Relaxed structures: AgAuTe

The amount of S in AgAuTe was varied, by putting it in place of one Te atom in cells of 24 and 12 atoms. In each cell the atoms and the lattice relaxed.

S substituting for Te in AgAuTe (C2/m), 12.5% S, relaxed in PBEsol:
24
Lattice="4.2763 0 7.2903 -5.5737 -6.6388 0.1013 5.5737 -6.6388 -0.1013" pbc="T T T"
Ag -1.403 -10.014 0.403
Ag -1.403 -3.264 0.403
Te -1.009 -6.639 1.234
Te 4.274 -6.639 1.225
Au -3.047 -8.216 1.813
Au -3.047 -5.061 1.813
Au 2.423 -8.366 1.891
Au 2.423 -4.911 1.891
Te 0.53 -10.108 2.397
Te 0.53 -3.17 2.397
Ag 6.304 -6.639 3.139
Ag 0.769 -6.639 3.361
Ag -2.041 -6.639 4.033
Ag 3.588 -6.639 4.057
Te 3.703 -9.987 4.957
Te 3.703 -3.29 4.957
Au 7.315 -8.245 5.394
Au 7.315 -5.033 5.394
Au 1.82 -8.264 5.548
Au 1.82 -5.014 5.548
S 5.604 -6.639 5.681
Te -0.179 -6.639 6.098
Ag 5.663 -9.981 6.923
Ag 5.663 -3.297 6.923

S substituting for Te in AgAuTe (C2/m), 12.5% S, relaxed in r2SCAN (doubtful: it relaxed to a cell whose proportions differ from the given one's by over 8%):
24
Lattice="4.3336 0 7.647 -5.4726 -7.1661 0.0031 5.4726 -7.1661 -0.0031" pbc="T T T"
Ag -1.384 -10.779 0.42
Ag -1.384 -3.553 0.42
Te -1.05 -7.166 1.365
Te 4.202 -7.166 1.482
Au 2.409 -9.007 1.944
Au -2.962 -8.896 1.871
Au -2.962 -5.436 1.871
Au 2.409 -5.326 1.944
Te 0.621 -10.859 2.405
Te 0.621 -3.473 2.405
Ag 6.283 -7.166 3.395
Ag 0.859 -7.166 3.464
Ag -1.918 -7.166 4.163
Ag 3.585 -7.166 4.324
Te 3.648 -10.822 5.303
Te 3.648 -3.51 5.303
Au 1.861 -8.964 5.734
Au 7.286 -8.852 5.749
Au 7.286 -5.48 5.749
Au 1.861 -5.368 5.734
S 5.654 -7.166 5.976
Te 0.021 -7.166 6.229
Ag 5.706 -10.735 7.256
Ag 5.706 -3.597 7.256

S substituting for Te in AgAuTe (C2/m), 25% S, relaxed in PBEsol:
12
Lattice="0 6.6755 0 4.8603 -3.3378 3.6098 1.2805 0 -7.4206" pbc="T T T"
Te 1.799 3.338 -5.053
Ag 1.987 0 -4.114
Ag 4.753 0 -3.435
Te 4.865 3.338 -2.437
Au 3.008 -1.587 -1.849
Au 3.008 1.587 -1.849
S 1.29 0 -1.551
Ag 1.406 3.338 -0.348
Ag 4.167 3.338 0.378
Te 4.408 0 1.228
Au 2.436 -1.635 1.793
Au 2.436 1.635 1.793

S substituting for Te in AgAuTe (C2/m), 25% S, relaxed in r2SCAN:
12
Lattice="0 7.0718 0 4.8716 -3.5359 3.81 1.169 0 -7.6781" pbc="T T T"
Te 1.763 3.536 -5.295
Ag 1.939 0 -4.248
Ag 4.682 0 -3.504
Te 4.716 3.536 -2.333
Au 2.944 -1.664 -1.913
Au 2.944 1.664 -1.913
S 1.307 0 -1.632
Ag 1.433 3.536 -0.374
Ag 4.144 3.536 0.502
Te 4.332 0 1.407
Au 2.436 -1.74 1.887
Au 2.436 1.74 1.887

S substituting for Te in AgAuTe (C2/m), 25% S, relaxed in HSE03 (doubtful: it relaxed to a cell whose proportions differ from the given one's by over 8%):
12
Lattice="0 7.3203 0 4.892 -3.6601 3.9733 1.0784 0 -7.8844" pbc="T T T"
Te 1.729 3.66 -5.491
Ag 1.892 0 -4.357
Ag 4.658 0 -3.543
Te 4.6 3.66 -2.222
Au 2.89 -1.717 -1.974
Au 2.89 1.717 -1.974
S 1.324 0 -1.771
Ag 1.442 3.66 -0.379
Ag 4.143 3.66 0.592
Te 4.285 0 1.58
Au 2.445 -1.809 1.978
Au 2.445 1.809 1.978

S substituting for Te in AgAuTe (C2/m), 25% S, relaxed in HSE06 (doubtful: it relaxed to a cell whose proportions differ from the given one's by over 8%):
12
Lattice="0 7.3197 0 4.8918 -3.6598 3.9789 1.0746 0 -7.8909" pbc="T T T"
Te 1.728 3.66 -5.5
Ag 1.889 0 -4.359
Ag 4.657 0 -3.545
Te 4.595 3.66 -2.215
Au 2.888 -1.717 -1.976
Au 2.888 1.717 -1.976
S 1.323 0 -1.776
Ag 1.442 3.66 -0.379
Ag 4.143 3.66 0.594
Te 4.282 0 1.588
Au 2.445 -1.809 1.981
Au 2.445 1.809 1.981
